Relaxed structures: WB

In WB, one B atom in 14 was replaced by Se or Br. All runs used one cell of 28 atoms, in which the atoms and the lattice relaxed.

WB (C2/c), relaxed in HISS:
{"group": "C2/c", "cell": {"a": 3.146, "b": 8.371, "c": 3.089, "beta": 90.03}, "sites": [["B", "4e", 0, 0.4383, 0.25], ["W", "4e", 0, 0.1445, 0.25]]}

Se substituting for B in WB (C2/c), 1 in 14, relaxed in r2SCAN:
28
Lattice="-6.3896 0 3.2089 -4.8088 4.187 -3.2426 -4.8088 -4.187 -3.2426" pbc="T T T"
B -11.21 0.518 -4.069
W -6.282 -1.209 -3.853
W -9.674 -1.19 -3.836
B -7.949 0.663 -3.795
W -7.949 -2.951 -2.47
Se -14.405 -0.722 -2.464
W -12.844 1.179 -2.522
B -6.296 3.656 -2.463
W -4.768 -3.008 -2.373
B -4.718 -0.592 -2.377
B -11.316 -0.531 -2.432
B -7.964 -0.471 -2.392
W -9.663 1.236 -2.426
W -6.3 1.239 -2.377
B -9.662 -3.524 -1.1
W -7.938 2.997 -1.059
W -11.329 2.978 -1.042
W -9.634 -1.218 -0.945
W -6.401 -1.207 -0.826
B -11.208 0.539 -0.838
B -8.036 0.52 -0.848
B -4.767 0.52 -0.804
B -1.594 0.539 -0.814
W -3.169 -1.218 -0.707
B -8.084 -0.592 0.725
B -4.839 -0.471 0.74
W -6.503 1.239 0.725
W -9.596 1.085 0.778

Se substituting for B in WB (C2/c), 1 in 14, relaxed in PBEsol:
28
Lattice="-6.3641 0 3.1952 -4.7929 4.178 -3.2353 -4.7929 -4.178 -3.2353" pbc="T T T"
B -11.171 0.513 -4.063
W -9.635 -1.195 -3.83
W -6.266 -1.206 -3.847
B -7.911 0.666 -3.798
W -7.92 -2.946 -2.455
Se -14.353 -0.724 -2.465
W -12.81 1.18 -2.536
B -6.265 3.648 -2.451
W -4.739 -2.998 -2.355
B -4.699 -0.598 -2.368
B -11.285 -0.53 -2.439
B -7.936 -0.469 -2.393
W -9.63 1.232 -2.435
W -6.269 1.234 -2.363
B -9.639 -3.512 -1.092
W -7.915 2.983 -1.06
W -9.611 -1.213 -0.956
W -11.283 2.972 -1.043
B -11.176 0.549 -0.852
B -8.013 0.518 -0.858
W -6.378 -1.207 -0.827
B -4.744 0.518 -0.797
B -1.581 0.549 -0.803
W -3.146 -1.213 -0.699
B -8.057 -0.598 0.713
B -4.821 -0.469 0.738
W -6.487 1.234 0.708
W -9.56 1.081 0.77

Se substituting for B in WB (C2/c), 1 in 14, relaxed in HSE06:
28
Lattice="-6.3617 0 3.205 -4.7932 4.1668 -3.2496 -4.7932 -4.1668 -3.2496" pbc="T T T"
B -11.171 0.509 -4.083
W -6.265 -1.199 -3.864
W -9.627 -1.186 -3.842
B -7.913 0.654 -3.799
W -7.918 -2.938 -2.477
Se -14.351 -0.71 -2.48
W -12.796 1.17 -2.544
B -6.271 3.636 -2.467
W -4.752 -2.997 -2.372
B -4.698 -0.593 -2.388
B -11.277 -0.53 -2.449
B -7.931 -0.468 -2.393
W -9.63 1.228 -2.439
W -6.278 1.237 -2.375
B -9.635 -3.513 -1.116
W -11.283 2.968 -1.051
W -7.921 2.981 -1.074
W -9.599 -1.214 -0.96
B -8.011 0.518 -0.856
W -6.377 -1.203 -0.833
B -11.168 0.541 -0.848
B -4.744 0.518 -0.81
B -1.587 0.541 -0.818
W -3.156 -1.214 -0.707
B -8.056 -0.593 0.721
B -4.824 -0.468 0.727
W -6.476 1.237 0.709
W -9.558 1.088 0.769

Se substituting for B in WB (C2/c), 1 in 14, relaxed in HISS:
28
Lattice="-6.3439 0 3.201 -4.7736 4.1511 -3.2332 -4.7736 -4.1511 -3.2332" pbc="T T T"
B -11.129 0.516 -4.056
W -9.593 -1.173 -3.825
W -6.242 -1.199 -3.846
B -7.898 0.642 -3.777
W -7.896 -2.925 -2.472
Se -14.301 -0.699 -2.456
W -12.743 1.163 -2.502
B -6.257 3.623 -2.458
W -4.741 -2.988 -2.378
B -4.686 -0.581 -2.379
B -11.227 -0.528 -2.421
B -7.902 -0.471 -2.373
W -9.588 1.226 -2.408
W -6.267 1.232 -2.374
B -9.586 -3.509 -1.102
W -7.891 2.979 -1.055
W -11.242 2.952 -1.034
W -9.553 -1.211 -0.936
W -6.355 -1.2 -0.823
B -11.123 0.526 -0.826
B -7.974 0.517 -0.837
B -4.736 0.517 -0.809
B -1.587 0.526 -0.821
W -3.157 -1.211 -0.71
B -8.024 -0.581 0.732
B -4.808 -0.471 0.727
W -6.443 1.232 0.727
W -9.527 1.092 0.777

Br substituting for B in WB (C2/c), 1 in 14, relaxed in r2SCAN:
28
Lattice="-6.4042 0 3.1559 -4.807 4.333 -3.1639 -4.807 -4.333 -3.1639" pbc="T T T"
B -11.214 0.582 -3.959
W -6.265 -1.265 -3.763
W -9.766 -1.23 -3.765
B -7.987 0.802 -3.835
W -7.977 -3.022 -2.383
W -4.792 -3.036 -2.358
Br -14.416 -1.109 -2.381
B -11.34 -0.472 -2.355
B -7.99 -0.455 -2.427
W -12.829 1.297 -2.396
W -9.644 1.311 -2.371
B -6.281 3.861 -2.398
B -4.742 -0.618 -2.305
W -6.347 1.249 -2.341
W -9.652 -1.233 -0.961
W -11.356 3.068 -0.99
W -7.855 3.103 -0.988
B -9.634 -3.531 -0.918
W -6.407 -1.24 -0.795
B -11.23 0.537 -0.811
B -8.015 0.501 -0.838
B -4.799 0.501 -0.751
B -1.584 0.537 -0.778
W -3.162 -1.233 -0.628
B -8.072 -0.618 0.715
B -4.824 -0.455 0.838
W -9.609 0.922 0.783
W -6.467 1.249 0.752

Br substituting for B in WB (C2/c), 1 in 14, relaxed in PBEsol:
28
Lattice="-6.3874 0 3.1503 -4.7941 4.3023 -3.1575 -4.7941 -4.3023 -3.1575" pbc="T T T"
B -11.184 0.569 -3.95
W -6.249 -1.264 -3.756
W -9.732 -1.232 -3.758
B -7.964 0.796 -3.815
W -7.952 -3.005 -2.377
Br -14.378 -1.037 -2.375
B -11.309 -0.484 -2.351
B -7.968 -0.459 -2.417
W -12.806 1.276 -2.397
W -9.622 1.297 -2.366
B -6.265 3.818 -2.392
W -4.768 -3.026 -2.346
B -4.723 -0.614 -2.3
W -6.323 1.241 -2.338
W -9.626 -1.222 -0.951
W -11.325 3.039 -0.987
W -7.842 3.07 -0.985
B -9.61 -3.507 -0.928
W -6.39 -1.232 -0.793
B -11.199 0.535 -0.81
B -7.998 0.502 -0.835
B -4.782 0.502 -0.751
B -1.581 0.535 -0.775
W -3.154 -1.222 -0.635
B -8.057 -0.614 0.714
B -4.812 -0.459 0.831
W -9.584 0.955 0.782
W -6.457 1.241 0.753

Br substituting for B in WB (C2/c), 1 in 14, relaxed in HSE06:
28
Lattice="-6.3782 0 3.1485 -4.7888 4.3218 -3.1591 -4.7888 -4.3218 -3.1591" pbc="T T T"
B -11.171 0.585 -3.954
W -6.254 -1.252 -3.763
W -9.721 -1.22 -3.764
B -7.953 0.785 -3.838
W -7.952 -3.01 -2.381
W -4.778 -3.025 -2.359
Br -14.36 -1.132 -2.379
B -11.294 -0.466 -2.356
B -7.959 -0.449 -2.418
W -12.775 1.297 -2.39
W -9.601 1.312 -2.367
B -6.258 3.856 -2.392
B -4.727 -0.618 -2.305
W -6.324 1.25 -2.337
W -9.617 -1.234 -0.969
W -11.298 3.07 -0.985
W -7.832 3.102 -0.984
B -9.599 -3.537 -0.911
W -6.382 -1.239 -0.795
B -11.188 0.538 -0.815
B -7.981 0.499 -0.838
B -4.783 0.499 -0.751
B -1.576 0.538 -0.775
W -3.147 -1.234 -0.62
B -8.037 -0.618 0.715
W -6.44 1.25 0.748
B -4.805 -0.449 0.829
W -9.571 0.903 0.78

Br substituting for B in WB (C2/c), 1 in 14, relaxed in HISS:
28
Lattice="-6.3553 0 3.1425 -4.7719 4.3012 -3.1536 -4.7719 -4.3012 -3.1536" pbc="T T T"
B -11.131 0.586 -3.947
W -9.68 -1.207 -3.76
W -6.239 -1.239 -3.762
B -7.926 0.763 -3.831
W -7.924 -2.993 -2.381
W -4.763 -3.006 -2.358
Br -14.309 -1.147 -2.376
B -11.253 -0.46 -2.353
B -7.929 -0.446 -2.407
W -12.728 1.295 -2.382
W -9.566 1.309 -2.359
B -6.238 3.841 -2.388
B -4.715 -0.614 -2.303
W -6.303 1.252 -2.332
W -9.58 -1.234 -0.967
W -11.252 3.063 -0.979
W -7.81 3.094 -0.98
B -9.564 -3.538 -0.91
W -6.359 -1.233 -0.794
B -11.149 0.536 -0.812
B -7.949 0.5 -0.836
B -4.769 0.5 -0.751
B -1.569 0.536 -0.775
W -3.138 -1.234 -0.62
B -8.003 -0.614 0.716
W -6.416 1.252 0.745
B -4.789 -0.446 0.82
W -9.537 0.885 0.778
